Relaxed structures from a DFT study of interstitial Ta in GaN (P63mc)

They can include metastable forms and reference structures, such as a clean host or a free molecule. Learned potentials proposed many of the starting structures, and made any amorphous part.

A periodic cell (Ga70N70Ta, charge +2, atomic moments summing to 0.7 μB), relaxed in r2SCAN:
141
Lattice="9.5516 5.5146 -5.1844 3.1839 11.0292 5.1844 11.1435 -2.7573 5.1844" pbc="T T T"
N 7.945 4.59 -3.263
N 11.15 4.593 -3.204
N 9.549 7.366 -3.212
Ga 9.521 3.659 -2.655
Ga 6.367 3.667 -2.612
Ga 7.939 6.417 -2.639
Ga 11.139 6.442 -2.622
N 9.497 3.64 -0.71
N 12.777 3.646 -0.693
N 6.364 3.673 -0.66
N 7.914 6.413 -0.689
N 14.376 6.42 -0.699
N 9.54 9.241 -0.675
N 12.738 9.255 -0.709
N 1.593 0.916 -0.625
N 15.926 3.672 -0.63
N 11.123 6.447 -0.601
N 11.161 11.943 -0.594
Ga 11.129 4.461 -0.216
Ga 12.844 7.431 -0.216
Ga 9.434 7.418 -0.131
Ga 3.19 1.832 -0.007
Ga 6.369 1.84 -0.024
Ga 9.535 1.822 -0.012
Ga 12.75 1.819 -0.014
Ga 4.786 4.585 -0.019
Ga 7.947 4.587 -0.023
Ga 14.341 4.592 -0.038
Ga 17.498 4.598 0.013
Ga 6.353 7.344 -0.006
Ga 15.948 7.362 -0.027
Ga 7.941 10.11 0.026
Ga 11.142 10.111 0.007
Ga 14.336 10.126 -0.004
Ga 12.755 12.856 0.018
N 11.106 4.384 1.767
Ta 11.285 6.354 1.808
N 9.514 7.366 1.834
N 12.907 7.489 1.768
N 4.795 -0.92 1.925
N 6.381 1.849 1.927
N 9.54 1.811 1.944
N 12.755 1.786 1.941
N 15.917 1.829 1.944
N 1.599 4.614 1.92
N 4.792 4.606 1.926
N 7.967 4.594 1.935
N 14.33 4.595 1.923
N 6.376 7.344 1.944
N 19.094 7.346 1.947
N 15.975 7.371 1.933
N 9.549 12.859 1.947
N 15.925 12.854 1.937
N 3.189 1.843 1.959
N 17.493 4.596 1.956
N 7.973 10.091 1.966
N 11.148 10.092 1.955
N 14.342 10.132 1.95
N 17.515 10.107 1.959
N 12.735 12.846 1.955
Ga 4.804 0.911 2.53
Ga 12.758 3.597 2.503
Ga 3.194 3.706 2.531
Ga 14.418 6.454 2.504
Ga 15.954 14.688 2.538
Ga 7.948 0.906 2.577
Ga 11.141 0.917 2.586
Ga 14.35 0.889 2.587
Ga 9.509 3.629 2.588
Ga 6.368 3.679 2.574
Ga 15.92 3.658 2.576
Ga 4.798 6.425 2.604
Ga 7.966 6.424 2.585
Ga 17.529 6.419 2.597
Ga 20.699 6.463 2.564
Ga 6.383 9.179 2.596
Ga 9.562 9.176 2.596
Ga 12.759 9.246 2.601
Ga 15.92 9.205 2.593
Ga 7.967 11.936 2.59
Ga 11.135 11.944 2.582
Ga 17.502 11.94 2.619
Ga 14.335 11.964 2.589
Ga 19.043 9.145 2.686
Ga 12.322 5.765 3.913
N 7.957 0.906 4.527
N 11.145 0.932 4.541
N 14.324 0.927 4.54
N 6.363 3.68 4.531
N 9.523 3.65 4.547
N 15.906 3.671 4.532
N 12.687 3.758 4.534
N 4.797 6.437 4.544
N 7.995 6.427 4.532
N 14.237 6.431 4.541
N 17.49 6.426 4.548
N 6.378 9.187 4.545
N 9.574 9.156 4.538
N 15.901 9.183 4.548
N 7.963 11.942 4.542
N 11.136 11.937 4.534
N 20.695 11.941 4.526
N 14.33 11.965 4.542
N 9.558 -1.808 4.61
N 3.211 9.181 4.599
N 12.745 9.226 4.558
N 19.072 9.178 4.607
N 17.509 11.924 4.563
Ga 11.159 -0.909 5.204
Ga 9.529 1.802 5.184
Ga 12.734 1.831 5.166
Ga 7.939 4.597 5.192
Ga 6.389 7.349 5.175
Ga 9.546 7.351 5.248
Ga 15.925 7.364 5.197
Ga 4.796 10.111 5.204
Ga 7.978 10.098 5.162
Ga 11.128 10.123 5.195
Ga 17.494 10.103 5.217
Ga 20.691 10.115 5.176
Ga 14.344 10.15 5.199
Ga 19.112 12.853 5.167
Ga 22.279 12.861 5.157
Ga 14.381 4.559 5.259
N 11.21 6.396 5.291
Ga 10.989 4.421 5.47
Ga 12.809 7.575 5.486
N 15.93 7.34 7.138
N 11.148 10.096 7.143
N 14.336 10.114 7.148
N 14.331 4.597 7.174
N 9.502 7.371 7.201
N 17.509 10.086 7.158
N 11.12 4.495 7.336
N 12.813 7.414 7.348
Ga 11.137 6.431 7.715
Ga 12.763 3.65 7.849
Ga 9.552 9.191 7.796
Ga 15.918 9.181 7.794
Ga 14.378 6.426 7.858
Ga 12.748 9.262 7.874

A periodic cell (Ga70N70Ta, charge +4, atomic moments summing to 0.8 μB), relaxed in r2SCAN:
141
Lattice="9.5516 5.5146 -5.1844 3.1839 11.0292 5.1844 11.1435 -2.7573 5.1844" pbc="T T T"
N 7.947 4.61 -3.228
N 11.09 4.626 -3.25
N 9.54 7.36 -3.223
Ga 6.365 3.688 -2.586
Ga 9.507 3.68 -2.587
Ga 7.961 6.438 -2.563
Ga 11.121 6.47 -2.585
Ga 12.567 3.8 -2.457
N 1.588 0.943 -0.644
N 6.373 3.688 -0.64
N 9.557 3.674 -0.648
N 12.729 3.675 -0.595
N 7.967 6.439 -0.599
N 11.149 6.425 -0.64
N 14.331 6.422 -0.643
N 9.56 9.195 -0.635
N 12.724 9.173 -0.648
N 11.123 11.945 -0.648
N 15.94 3.687 -0.544
Ga 9.557 1.842 -0.003
Ga 12.721 1.829 0.031
Ga 3.165 1.874 -0.002
Ga 6.401 1.874 0.002
Ga 4.776 4.59 -0.01
Ga 7.963 4.585 -0.018
Ga 11.114 4.605 0.031
Ga 14.326 4.609 0.045
Ga 12.735 7.343 -0.001
Ga 15.927 7.333 0.011
Ga 6.367 7.352 0.004
Ga 9.57 7.364 -0.014
Ga 14.305 10.03 0.013
Ga 7.979 10.12 -0.014
Ga 11.146 10.111 -0.004
Ga 12.655 12.887 0.014
Ga 17.555 4.62 0.072
N 15.914 12.865 1.836
N 3.182 1.825 1.947
N 9.57 1.842 1.943
N 7.967 4.558 1.936
N 12.76 7.356 1.942
N 17.511 10.049 1.934
N 14.332 10.105 1.947
N 9.566 12.887 1.942
N 12.733 12.874 1.948
N 4.779 -0.932 1.973
N 6.377 1.827 1.951
N 12.737 1.84 1.959
N 15.916 1.843 1.974
N 1.589 4.594 1.956
N 4.772 4.572 1.95
N 11.15 4.588 1.959
N 14.33 4.591 1.974
N 17.519 4.6 2
N 15.926 7.335 1.956
N 19.103 7.34 1.962
N 9.583 7.356 1.955
N 7.978 10.136 1.955
N 11.157 10.118 1.95
N 6.363 7.35 2.059
Ga 4.708 6.395 2.513
Ga 8.013 6.386 2.456
Ga 11.193 6.419 2.549
Ga 9.571 9.203 2.545
Ga 6.352 9.261 2.456
Ga 7.971 12 2.549
Ga 11.152 0.924 2.601
Ga 14.323 0.929 2.603
Ga 4.78 0.985 2.613
Ga 7.992 0.959 2.607
Ga 3.169 3.671 2.588
Ga 6.368 3.67 2.586
Ga 9.57 3.663 2.589
Ga 12.741 3.669 2.602
Ga 15.924 3.679 2.616
Ga 14.336 6.427 2.598
Ga 17.515 6.433 2.622
Ga 20.697 6.435 2.597
Ga 12.732 9.182 2.593
Ga 15.9 9.152 2.597
Ga 19.124 9.154 2.6
Ga 14.265 11.913 2.601
Ga 11.133 11.95 2.594
Ga 17.533 11.742 2.726
N 11.149 0.921 4.548
N 14.325 0.932 4.548
N 6.364 3.665 4.541
N 9.571 3.659 4.54
N 12.746 3.667 4.548
N 4.699 6.389 4.548
N 8.021 6.365 4.473
N 11.235 6.391 4.509
N 14.341 6.431 4.544
N 3.173 9.192 4.542
N 9.561 9.196 4.54
N 12.74 9.192 4.543
N 15.92 9.196 4.537
N 19.099 9.199 4.545
N 6.339 9.276 4.472
N 7.968 12.048 4.509
N 11.147 11.951 4.543
N 14.336 11.953 4.527
N 20.687 11.956 4.542
N 9.555 -1.832 4.554
N 7.968 0.917 4.554
N 15.926 3.68 4.577
N 17.52 6.437 4.586
N 17.507 11.942 4.589
Ta 6.372 7.353 4.885
Ga 9.701 7.296 5.01
Ga 7.985 10.267 5.006
Ga 11.138 -0.9 5.195
Ga 9.566 1.824 5.196
Ga 12.737 1.839 5.19
Ga 7.978 4.496 5.179
Ga 11.165 4.561 5.182
Ga 14.322 4.598 5.175
Ga 12.783 7.364 5.186
Ga 15.912 7.361 5.167
Ga 11.178 10.13 5.184
Ga 14.333 10.113 5.181
Ga 17.505 10.08 5.215
Ga 20.687 10.114 5.183
Ga 4.7 10.175 5.179
Ga 19.114 12.859 5.229
Ga 22.274 12.884 5.195
Ga 8.046 8.324 6.514
N 11.131 4.601 7.132
N 14.305 4.606 7.135
N 12.731 7.367 7.136
N 15.89 7.379 7.121
N 11.205 10.146 7.134
N 14.34 10.125 7.127
N 17.507 10.12 7.144
N 9.541 7.362 7.155
Ga 12.723 3.667 7.773
Ga 11.203 6.405 7.797
Ga 14.322 6.438 7.772
Ga 12.786 9.2 7.792
Ga 15.917 9.215 7.774
Ga 9.765 9.315 7.975

A periodic cell (Ga70N70Ta, charge +5), relaxed in r2SCAN:
141
Lattice="9.5516 5.5146 -5.1844 3.1839 11.0292 5.1844 11.1435 -2.7573 5.1844" pbc="T T T"
N 7.957 4.612 -3.236
N 11.101 4.625 -3.249
N 9.544 7.362 -3.228
Ga 6.374 3.696 -2.593
Ga 9.515 3.686 -2.589
Ga 7.966 6.441 -2.566
Ga 11.122 6.475 -2.585
Ga 12.609 3.831 -2.483
N 9.554 3.668 -0.652
N 14.337 6.424 -0.658
N 12.711 9.17 -0.653
N 11.113 11.937 -0.653
N 1.597 0.937 -0.65
N 6.382 3.698 -0.647
N 12.739 3.677 -0.621
N 7.971 6.441 -0.601
N 11.147 6.422 -0.639
N 9.555 9.192 -0.63
N 15.944 3.69 -0.539
Ga 9.555 1.841 -0.008
Ga 12.733 1.837 0.014
Ga 3.155 1.895 -0.006
Ga 6.412 1.891 -0.004
Ga 4.778 4.59 -0.027
Ga 7.968 4.593 -0.016
Ga 11.118 4.594 0.014
Ga 14.328 4.615 0.04
Ga 12.736 7.338 -0.013
Ga 15.932 7.333 0.005
Ga 6.369 7.354 -0.01
Ga 9.569 7.362 -0.011
Ga 14.294 10.004 -0.001
Ga 7.976 10.121 -0.011
Ga 11.133 10.105 0.003
Ga 12.626 12.893 0
Ga 17.564 4.627 0.074
N 16.042 12.941 1.725
N 4.782 -0.921 1.939
N 3.183 1.826 1.941
N 6.388 1.835 1.942
N 9.575 1.845 1.935
N 12.741 1.843 1.939
N 1.586 4.594 1.949
N 4.77 4.564 1.935
N 7.969 4.572 1.947
N 11.155 4.583 1.942
N 15.932 7.345 1.948
N 12.772 7.363 1.93
N 14.338 10.114 1.932
N 17.515 10.06 1.934
N 9.577 12.895 1.931
N 12.743 12.877 1.934
N 15.923 1.845 1.967
N 14.334 4.597 1.967
N 17.524 4.604 1.998
N 6.356 7.348 2.045
N 19.107 7.344 1.957
N 9.585 7.353 1.976
N 7.976 10.141 1.975
N 11.144 10.111 1.969
Ga 4.697 6.39 2.458
Ga 8.001 6.399 2.46
Ga 11.213 6.409 2.523
Ga 6.357 9.246 2.46
Ga 7.972 12.022 2.523
Ga 11.159 0.929 2.593
Ga 14.326 0.935 2.59
Ga 4.79 1.006 2.6
Ga 8.001 0.966 2.607
Ga 3.164 3.673 2.58
Ga 6.369 3.676 2.578
Ga 9.575 3.668 2.582
Ga 12.747 3.669 2.589
Ga 15.928 3.682 2.609
Ga 14.347 6.432 2.591
Ga 17.52 6.438 2.618
Ga 20.696 6.435 2.597
Ga 9.555 9.194 2.561
Ga 12.729 9.179 2.591
Ga 15.908 9.157 2.595
Ga 19.127 9.154 2.6
Ga 14.234 11.896 2.602
Ga 11.13 11.95 2.592
Ga 17.581 11.763 2.701
N 9.561 -1.829 4.55
N 7.972 0.922 4.55
N 11.152 0.924 4.539
N 14.324 0.94 4.534
N 6.365 3.673 4.534
N 9.569 3.671 4.534
N 12.752 3.662 4.534
N 4.655 6.365 4.496
N 7.991 6.419 4.527
N 11.274 6.367 4.485
N 14.353 6.436 4.536
N 3.179 9.191 4.535
N 6.369 9.225 4.525
N 12.726 9.194 4.54
N 15.913 9.197 4.532
N 19.095 9.2 4.545
N 11.142 11.938 4.54
N 14.346 11.959 4.506
N 20.692 11.961 4.527
N 7.967 12.095 4.485
N 15.928 3.681 4.569
N 17.524 6.44 4.583
N 9.495 9.158 4.613
N 17.514 11.951 4.563
Ta 6.276 7.3 4.904
Ga 9.747 7.233 4.977
Ga 7.951 10.34 4.979
Ga 11.143 -0.897 5.191
Ga 9.57 1.828 5.191
Ga 12.738 1.841 5.182
Ga 7.977 4.493 5.187
Ga 11.178 4.543 5.178
Ga 14.323 4.601 5.157
Ga 12.803 7.365 5.181
Ga 15.921 7.362 5.169
Ga 11.168 10.125 5.202
Ga 14.331 10.112 5.177
Ga 17.497 10.089 5.198
Ga 20.682 10.119 5.172
Ga 4.695 10.177 5.187
Ga 19.119 12.859 5.225
Ga 22.276 12.889 5.19
Ga 8.169 8.393 6.401
N 11.131 4.603 7.125
N 14.295 4.609 7.119
N 9.553 7.361 7.125
N 12.742 7.374 7.126
N 15.902 7.375 7.131
N 11.21 10.149 7.141
N 14.344 10.129 7.119
N 17.505 10.128 7.127
Ga 12.721 3.663 7.765
Ga 11.225 6.405 7.785
Ga 14.327 6.437 7.763
Ga 12.796 9.205 7.791
Ga 15.922 9.217 7.767
Ga 9.781 9.325 7.995

A periodic cell (Ga70N70Ta, charge +2, atomic moments summing to 0.7 μB), relaxed in r2SCAN:
141
Lattice="9.5516 5.5146 -5.1844 3.1839 11.0292 5.1844 11.1435 -2.7573 5.1844" pbc="T T T"
N 7.951 4.608 -3.218
N 11.109 4.611 -3.239
N 9.543 7.354 -3.211
Ga 6.367 3.682 -2.581
Ga 9.524 3.676 -2.586
Ga 7.958 6.437 -2.558
Ga 11.133 6.448 -2.588
Ga 12.563 3.726 -2.42
N 1.577 0.95 -0.626
N 6.372 3.683 -0.637
N 9.565 3.673 -0.641
N 15.934 3.682 -0.561
N 7.963 6.439 -0.593
N 11.154 6.422 -0.642
N 14.335 6.421 -0.628
N 9.57 9.198 -0.646
N 12.733 9.168 -0.642
N 14.221 11.884 -0.623
N 11.125 11.954 -0.641
N 12.726 3.684 -0.54
Ga 9.556 1.842 0.02
Ga 3.176 1.855 0.003
Ga 6.396 1.864 0.017
Ga 4.78 4.586 0.005
Ga 7.965 4.576 -0.022
Ga 11.116 4.61 0.05
Ga 12.737 7.342 0.004
Ga 15.927 7.344 0.015
Ga 9.578 7.367 -0.025
Ga 7.987 10.123 -0.025
Ga 11.16 10.117 -0.008
Ga 14.312 10.057 0.032
Ga 12.684 12.877 0.033
Ga 12.716 1.825 0.051
Ga 14.334 4.605 0.055
Ga 17.537 4.608 0.06
Ga 6.373 7.355 0.05
N 7.966 4.528 1.913
N 9.605 7.365 1.921
N 12.758 7.352 1.949
N 8 10.149 1.919
N 11.17 10.124 1.94
N 17.509 10.068 1.945
N 9.564 12.885 1.95
N 4.771 -0.965 1.993
N 3.186 1.819 1.954
N 6.367 1.819 1.968
N 9.56 1.833 1.967
N 12.731 1.834 1.988
N 15.918 1.845 1.992
N 1.597 4.597 1.964
N 4.776 4.571 1.956
N 11.141 4.591 1.983
N 14.334 4.588 1.992
N 17.517 4.597 1.998
N 15.927 7.337 1.967
N 19.102 7.342 1.974
N 14.326 10.097 1.97
N 12.726 12.871 1.971
N 6.38 7.359 2.117
N 15.882 12.84 2.08
Ga 8.061 6.356 2.457
Ga 9.581 9.206 2.54
Ga 6.353 9.318 2.453
Ga 4.773 0.933 2.615
Ga 7.976 0.936 2.615
Ga 11.142 0.917 2.622
Ga 14.324 0.922 2.614
Ga 3.178 3.661 2.598
Ga 6.369 3.665 2.601
Ga 9.562 3.655 2.61
Ga 12.738 3.67 2.614
Ga 15.929 3.68 2.636
Ga 4.701 6.39 2.562
Ga 11.186 6.429 2.575
Ga 14.334 6.428 2.603
Ga 17.515 6.429 2.627
Ga 20.702 6.436 2.594
Ga 12.735 9.181 2.603
Ga 15.905 9.165 2.598
Ga 19.112 9.172 2.597
Ga 14.277 11.917 2.627
Ga 7.978 11.985 2.577
Ga 11.136 11.95 2.604
Ga 17.469 11.767 2.767
N 8.134 6.306 4.377
N 6.345 9.405 4.372
N 11.232 6.408 4.529
N 14.337 6.43 4.547
N 9.602 9.216 4.498
N 15.924 9.202 4.543
N 19.1 9.202 4.542
N 7.984 12.031 4.531
N 9.55 -1.835 4.564
N 7.964 0.912 4.564
N 11.146 0.918 4.569
N 14.328 0.927 4.561
N 9.574 3.645 4.558
N 6.371 3.672 4.555
N 12.746 3.669 4.56
N 15.934 3.682 4.598
N 17.52 6.43 4.592
N 3.184 9.192 4.555
N 12.751 9.19 4.555
N 14.32 11.943 4.574
N 17.516 11.932 4.646
N 11.152 11.958 4.555
N 20.69 11.957 4.556
Ta 6.401 7.373 4.685
Ga 9.663 7.317 5.038
Ga 7.986 10.217 5.04
Ga 11.134 -0.909 5.207
Ga 9.558 1.823 5.207
Ga 12.738 1.838 5.198
Ga 7.988 4.549 5.177
Ga 11.157 4.577 5.187
Ga 14.323 4.601 5.189
Ga 12.774 7.362 5.201
Ga 15.906 7.365 5.161
Ga 11.176 10.127 5.184
Ga 14.335 10.11 5.204
Ga 17.511 10.076 5.235
Ga 20.688 10.114 5.189
Ga 4.751 10.154 5.177
Ga 19.116 12.865 5.239
Ga 22.285 12.876 5.199
Ga 7.877 8.218 6.44
N 11.13 4.604 7.139
N 14.307 4.606 7.141
N 15.865 7.391 7.097
N 11.178 10.129 7.143
N 9.51 7.369 7.178
N 12.72 7.36 7.151
N 14.329 10.118 7.151
N 17.508 10.107 7.168
Ga 12.721 3.677 7.783
Ga 11.156 6.422 7.799
Ga 14.319 6.439 7.785
Ga 12.76 9.195 7.799
Ga 15.907 9.209 7.795
Ga 9.685 9.267 7.918

A periodic cell (Ga36N36Ta, charge +4, atomic moments summing to 0.8 μB), relaxed in r2SCAN:
73
Lattice="9.5516 0 0 4.7758 8.2719 0 0 0 10.3689" pbc="T T T"
Ga 9.586 1.802 0.007
N 3.203 1.838 1.882
N 6.324 1.836 1.905
N 4.782 4.571 1.935
N 7.928 4.609 1.907
N 11.208 4.599 1.909
N 6.364 7.306 1.885
N 9.57 7.325 1.897
N 12.75 7.26 1.907
N 9.535 1.826 2.182
Ga 1.737 0.818 2.449
Ga 7.802 0.785 2.388
Ga 9.571 3.847 2.393
Ga 4.751 0.882 2.514
Ga 6.361 3.665 2.534
Ga 7.968 6.448 2.516
Ga 3.208 3.655 2.571
Ga 4.792 6.392 2.569
Ga 11.148 6.412 2.573
Ta 9.515 1.833 4.336
N 7.836 0.79 4.417
N 9.587 3.813 4.42
N 1.648 0.877 4.498
N 4.7 0.874 4.468
N 3.198 3.653 4.519
N 6.39 3.651 4.504
N 4.793 6.418 4.517
N 11.146 6.412 4.518
N 7.953 6.503 4.467
Ga 6.221 1.775 5.019
Ga 7.931 4.736 5.019
Ga 4.784 4.58 5.147
Ga 9.566 7.331 5.143
Ga 3.203 1.848 5.187
Ga 11.21 4.61 5.179
Ga 6.362 7.311 5.187
Ga 12.738 7.258 5.177
Ga 8.136 2.639 6.344
N 3.215 1.806 7.114
N 6.472 1.825 7.081
N 8.01 4.487 7.081
N 4.783 4.573 7.084
N 11.185 4.57 7.116
N 6.391 7.315 7.112
N 9.582 7.317 7.08
N 12.762 7.295 7.113
N 9.555 1.815 7.28
Ga 4.789 0.863 7.739
Ga 7.996 6.423 7.736
Ga 11.161 6.403 7.75
Ga 1.639 0.874 7.766
Ga 3.219 3.649 7.756
Ga 6.281 3.71 7.839
Ga 4.802 6.387 7.757
Ga 8.006 0.719 7.95
Ga 9.727 3.705 7.953
N 1.608 0.897 9.735
N 4.803 0.891 9.666
N 3.215 3.657 9.689
N 6.379 3.659 9.726
N 4.801 6.397 9.69
N 7.986 6.405 9.665
N 11.161 6.41 9.681
N 7.978 0.876 9.847
N 9.585 3.658 9.849
Ga 3.221 1.83 10.3
Ga 6.347 1.827 10.33
Ga 7.951 4.602 10.332
Ga 11.223 4.604 10.349
Ga 6.386 7.307 10.3
Ga 9.579 7.324 10.315
Ga 12.758 7.256 10.347
Ga 4.781 4.579 10.363

A periodic cell (Ga36N36Ta, charge +4, atomic moments summing to 0.8 μB), relaxed in r2SCAN:
73
Lattice="9.5516 0 0 4.7758 8.2719 0 0 0 10.3689" pbc="T T T"
Ga 3.131 1.856 0.04
Ga 6.359 1.853 0.04
Ga 9.593 1.855 0.037
Ga 11.137 4.566 0.01
Ga 9.545 7.305 0.015
Ga 12.732 7.303 0.013
N 4.716 4.588 1.878
N 7.994 4.585 1.878
N 6.357 7.332 1.904
N 3.148 1.819 1.977
N 9.562 1.817 1.973
N 11.13 4.552 1.958
N 9.541 7.288 1.961
N 12.727 7.285 1.959
N 6.356 1.827 2.1
Ga 6.354 3.837 2.416
Ga 4.675 0.829 2.488
Ga 8.037 0.827 2.479
Ga 4.798 6.39 2.522
Ga 7.918 6.39 2.521
Ga 1.58 0.877 2.599
Ga 3.169 3.655 2.59
Ga 9.54 3.653 2.59
Ga 11.134 6.372 2.563
Ga 6.366 1.984 4.195
N 6.357 3.789 4.399
N 1.586 0.875 4.548
N 3.189 3.627 4.542
N 9.529 3.625 4.543
N 4.862 6.325 4.475
N 7.866 6.328 4.475
N 4.789 0.817 4.57
N 7.936 0.817 4.571
N 11.137 6.407 4.554
Ga 9.396 7.141 5.008
Ga 12.88 7.139 5.007
Ga 3.163 1.803 5.197
Ga 9.561 1.802 5.198
Ga 4.772 4.52 5.183
Ga 7.944 4.522 5.181
Ga 11.134 4.52 5.178
Ga 6.364 7.325 5.17
Ta 6.364 0.414 6.127
N 3.154 1.841 7.14
N 9.562 1.841 7.14
N 4.76 4.586 7.122
N 7.954 4.583 7.123
N 11.133 4.578 7.114
N 6.36 7.352 7.108
N 9.609 7.42 7.057
N 12.665 7.421 7.064
N 6.361 1.826 7.35
Ga 1.582 0.91 7.782
Ga 3.16 3.674 7.779
Ga 6.356 3.746 7.831
Ga 9.555 3.674 7.78
Ga 11.135 6.338 7.834
Ga 4.787 6.425 7.751
Ga 7.931 6.421 7.752
Ga 4.569 0.954 8.002
Ga 8.149 0.951 8.004
N 1.587 0.913 9.72
N 3.165 3.659 9.713
N 9.556 3.66 9.713
N 4.757 6.44 9.679
N 7.969 6.441 9.679
N 11.138 6.416 9.738
N 6.36 3.675 9.765
N 4.757 0.91 9.864
N 7.963 0.91 9.866
Ga 4.734 4.599 10.314
Ga 7.987 4.599 10.314
Ga 6.363 7.35 10.325

A periodic cell (Ga36N36Ta, charge +5), relaxed in HSE06:
73
Lattice="9.5516 0 0 4.7758 8.2719 0 0 0 10.3689" pbc="T T T"
Ga 3.211 1.839 0.026
Ga 9.576 7.359 0.027
Ta 12.484 5.356 1.025
N 6.355 1.819 1.929
N 9.556 1.821 1.937
N 4.638 4.619 1.863
N 7.957 4.59 1.936
N 12.694 7.204 1.864
N 6.373 7.345 1.936
N 3.183 1.803 1.967
N 9.531 7.352 1.967
N 11.178 4.604 2.11
Ga 1.589 0.893 2.605
Ga 4.772 0.905 2.612
Ga 7.952 0.942 2.569
Ga 6.395 3.641 2.569
Ga 9.487 3.628 2.63
Ga 7.946 6.428 2.605
Ga 4.884 6.485 2.69
Ga 3.217 3.445 2.851
Ga 10.97 6.563 2.85
N 1.614 0.907 4.536
N 4.777 0.909 4.548
N 7.959 0.891 4.49
N 6.351 3.674 4.49
N 7.97 6.444 4.536
N 9.556 3.669 4.563
N 4.788 6.431 4.572
N 3.191 3.659 4.699
N 11.142 6.433 4.7
Ga 6.367 1.828 5.145
Ga 9.566 1.799 5.128
Ga 7.941 4.613 5.128
Ga 3.192 1.77 5.245
Ga 4.82 4.601 5.205
Ga 11.118 4.571 5.234
Ga 6.4 7.362 5.206
Ga 9.506 7.379 5.245
Ga 12.771 7.374 5.206
N 6.37 1.828 7.09
N 9.575 1.785 7.061
N 7.936 4.625 7.061
N 6.402 7.361 7.149
N 3.205 1.816 7.183
N 4.825 4.61 7.157
N 9.554 7.364 7.183
N 12.782 7.372 7.157
N 11.143 4.583 7.304
Ga 9.392 3.572 7.607
Ga 7.97 0.963 7.695
Ga 3.295 3.634 7.654
Ga 6.42 3.647 7.694
Ga 4.829 6.454 7.731
Ga 11.173 6.534 7.655
Ga 1.602 0.915 7.785
Ga 4.803 0.923 7.8
Ga 7.971 6.428 7.785
Ga 11.017 4.512 9.363
N 9.462 3.614 9.592
N 1.628 0.95 9.737
N 7.992 1.043 9.659
N 6.498 3.627 9.659
N 4.813 6.446 9.736
N 8.014 6.434 9.737
N 4.804 0.924 9.751
N 3.211 3.8 9.822
N 11.275 6.379 9.824
Ga 5.032 4.577 10.109
Ga 12.855 7.571 10.113
Ga 6.38 1.835 10.362
Ga 9.608 1.869 10.363
Ga 8.023 4.613 10.362
Ga 6.443 7.386 10.365

A periodic cell (Ga36N36Ta, charge +4, net moment 1 μB), relaxed in HSE06:
73
Lattice="9.5516 0 0 4.7758 8.2719 0 0 0 10.3689" pbc="T T T"
Ga 3.14 1.871 0.001
Ga 6.353 1.866 0.043
Ga 9.46 1.869 0.007
Ga 7.909 4.555 0.007
Ga 6.298 7.348 0.028
Ga 9.526 7.353 0
N 3.14 1.86 1.945
N 9.469 1.857 1.937
N 4.734 4.594 1.918
N 7.905 4.566 1.937
N 11.084 4.596 1.914
N 9.519 7.356 1.944
N 12.683 7.37 1.919
N 6.322 1.846 1.97
N 6.313 7.354 2.053
Ga 1.521 0.989 2.447
Ga 7.956 6.388 2.447
Ga 4.733 0.929 2.533
Ga 3.131 3.717 2.516
Ga 4.666 6.405 2.498
Ga 11.121 6.421 2.517
Ga 7.902 0.921 2.583
Ga 6.31 3.677 2.582
Ga 9.506 3.684 2.569
N 4.718 0.922 4.53
N 7.909 0.922 4.538
N 1.523 1.003 4.46
N 6.313 3.685 4.538
N 9.514 3.689 4.523
N 3.14 3.763 4.482
N 4.677 6.413 4.539
N 7.97 6.384 4.46
N 11.165 6.407 4.483
Ta 6.342 7.371 4.87
Ga 3.151 1.989 4.975
Ga 9.635 7.303 4.981
Ga 6.323 1.849 5.161
Ga 9.446 1.89 5.168
Ga 7.921 4.53 5.167
Ga 4.733 4.566 5.192
Ga 11.09 4.601 5.165
Ga 12.659 7.385 5.193
Ga 3.211 0.054 6.494
N 6.316 7.358 7.013
N 3.127 1.815 7.145
N 6.352 1.864 7.11
N 9.472 1.861 7.109
N 4.725 4.594 7.126
N 7.909 4.566 7.108
N 11.087 4.598 7.108
N 9.472 7.368 7.141
N 12.679 7.361 7.127
Ga 7.908 0.926 7.779
Ga 3.127 3.727 7.781
Ga 6.318 3.681 7.779
Ga 9.505 3.685 7.773
Ga 4.679 6.413 7.784
Ga 11.127 6.412 7.781
Ga 1.383 1.027 7.918
Ga 7.918 6.251 7.915
Ga 4.916 1.036 7.957
N 7.905 0.932 9.713
N 3.135 3.683 9.703
N 6.32 3.677 9.713
N 9.502 3.684 9.704
N 4.737 6.447 9.716
N 11.093 6.442 9.703
N 1.53 0.921 9.79
N 4.744 0.937 9.804
N 7.899 6.433 9.789
Ga 4.735 4.594 10.339
Ga 11.088 4.6 10.341
Ga 12.682 7.373 10.339
